La2Ni3MnSi4 (P-4m2)

La2Ni3MnSi4 was modelled from La2Ni3MnGe4 (P-4m2) by replacing Ge by Si.

r2SCAN: meta-GGA DFT (our DFT code), gave the structure
HSE06: hybrid DFT (our DFT code), relaxed for itself
PBEsol: plane-wave DFT (our DFT code), relaxed for itself

Computing times, on virtual CPUs of a shared AMD EPYC server
Method | k-points | One run
r2SCAN (our DFT code) | 7×7×3 | 88 s on 1 CPU
PBEsol (our DFT code) | 7×7×3 | 58 s on 1 CPU
MS-B86bl (VASP) | 7×7×3 | not given
r2SCAN (our DFT code, second run) | 7×7×3 | 64 s on 1 CPU
HSE06 (our DFT code) | 7×7×3 | 78 s on 8 CPUs
PBEsol+DMFT (w2dynamics) | 8×8×4 | not given
One run is the wall time to compute the 10-atom cell from scratch, at fixed geometry with those k-points, plus any analysis of its bands, orbitals and charges, which differs between methods. DMFT's k-points and times are for primitive cells, which can have fewer atoms, and one run covers its bands and all the iterations of its loop.

r2SCAN tends to overstate a metal's moments. The formation energy's elemental references include antiferromagnetic fcc Mn. HSE06 tends to make a metal's bands too wide and its moments too large, so a GGA is often nearer to measurement. Bulk La2Ni3MnSi4 was computed with parallel spins. At its relaxed geometry under PBEsol, the lower of two antiparallel starts ends within 15 meV per magnetic atom, so the true order is left open. That test may not hold for r2SCAN, which finds much larger moments.

{"space_group": "P-4m2 (No. 115)", "abc_angstrom": [4.087, 4.087, 9.955], "angles": [90, 90, 90], "sites": [["Mn", "1a", 0, 0, 0], ["Ni", "1b", 0.5, 0.5, 0], ["Ni", "2g", 0.5, 0, 0.3838], ["Si", "1c", 0.5, 0.5, 0.5], ["Si", "1d", 0, 0, 0.5], ["Si", "2g", 0.5, 0, 0.1353], ["La", "2g", 0, 0.5, 0.2582]]}

Property | Method and value
Formation energy (eV/atom) | r2SCAN gives −0.736, HSE06 gives −0.740, PBEsol gives −0.756
Spin moment per atom (μB) | r2SCAN gives 0.32, HSE06 gives 0.39, PBEsol gives 0.23
Volume per atom (Å³) | r2SCAN gives 16.63, HSE06 gives 16.76, PBEsol gives 15.90
Bulk modulus (GPa) | r2SCAN gives 115, PBEsol gives 116

It has no band gap in r2SCAN. It has none in HSE06 either. Dynamical mean-field theory (PBEsol+DMFT in w2dynamics; U = 6 eV and J = 0.76 eV on Mn d; U = 8.5 eV and J = 0.93 eV on Ni d; no 4f states) describes the paramagnet at 600 K. Such results depend on U and J. The paramagnet is a bad metal, in which d electrons of Mn scatter too strongly to form quasiparticles, so it has no mass enhancement. It has unscreened d moments of up to 2.7 μB.

At 0 K, PBEsol finds no imaginary vibration at the zone centre.